Relaxed structures: MoIr

One point defect at a time was put into MoIr: Ir vacancy; C interstitial; H interstitial. The perfect cell has 32 atoms. Its lattice was held, and the atoms relaxed.

A neutral Ir vacancy in MoIr (R-3m), 32-atom cell, relaxed in PBEsol:
{"group": "R-3m", "cell": {"a": 10.923, "c": 13.558}, "sites": [["Ir", "9e", 0, 0.5, 0], ["Ir", "18f", 0, 0.2506, 0], ["Ir", "18h", 0.0839, 0.1679, 0.6665], ["Mo", "3b", 0, 0, 0.5], ["Mo", "9d", 0, 0.5, 0.5], ["Mo", "18g", 0, 0.2482, 0.5], ["Mo", "18h", 0.0834, 0.1669, 0.1642]]}

A neutral C interstitial in MoIr (R-3m), 32-atom cell, relaxed in PBEsol:
{"group": "R3m", "cell": {"a": 10.923, "c": 13.558}, "sites": [["C", "3a", 0, 0, 0.0068], ["Ir", "3a", 0, 0, 0.7505], ["Ir", "9b", 0.0836, 0.1672, 0.4168], ["Ir", "9b", 0.1683, 0.3366, 0.083], ["Ir", "9b", 0.1783, 0.0891, 0.0873], ["Ir", "18c", 0.0844, 0.4162, 0.4163], ["Mo", "3a", 0, 0, 0.2537], ["Mo", "9b", 0.0023, 0.5011, 0.2489], ["Mo", "9b", 0.0875, 0.1751, 0.9124], ["Mo", "9b", 0.1649, 0.0825, 0.5835], ["Mo", "18c", 0.0025, 0.2503, 0.2493]]}

A neutral H interstitial in MoIr (R-3m), 32-atom cell, relaxed in PBEsol:
{"group": "R3m", "cell": {"a": 10.923, "c": 13.558}, "sites": [["H", "3a", 0, 0, 0.9974], ["Ir", "3a", 0, 0, 0.7497], ["Ir", "9b", 0.0834, 0.1669, 0.4169], ["Ir", "9b", 0.1671, 0.3341, 0.0831], ["Ir", "9b", 0.1701, 0.085, 0.0857], ["Ir", "18c", 0.0836, 0.4168, 0.4168], ["Mo", "3a", 0, 0, 0.2512], ["Mo", "9b", 0.0007, 0.5004, 0.2504], ["Mo", "9b", 0.0853, 0.1705, 0.9144], ["Mo", "9b", 0.1661, 0.0831, 0.5833], ["Mo", "18c", 0.0006, 0.2496, 0.2499]]}
